Relaxed structures: Nb2O5

The crystal structure of Nb2O5 was changed from I4/mmm to Pbam, P2/m or Pmmn. The composition was held, and the atoms and the lattice relaxed within each structure's symmetry.

Nb2O5 (I4/mmm), unstable to distortion according to a learned potential, relaxed in r2SCAN+rVV10:
{"group": "I4/mmm", "cell": {"a": 5.236, "c": 9.581}, "sites": [["Nb", "4e", 0, 0, 0.1968], ["O", "2a", 0, 0, 0], ["O", "8f", 0.25, 0.25, 0.25]]}

Nb2O5 (P2/m), unstable to distortion according to a learned potential, relaxed in r2SCAN+rVV10:
{"group": "P2/m", "cell": {"a": 3.83, "b": 3.845, "c": 6.759, "beta": 104.91}, "sites": [["Nb", "2m", 0.3549, 0, 0.2094], ["O", "1g", 0.5, 0, 0.5], ["O", "2m", 0.1927, 0, 0.8695], ["O", "2n", 0.3226, 0.5, 0.1997]]}
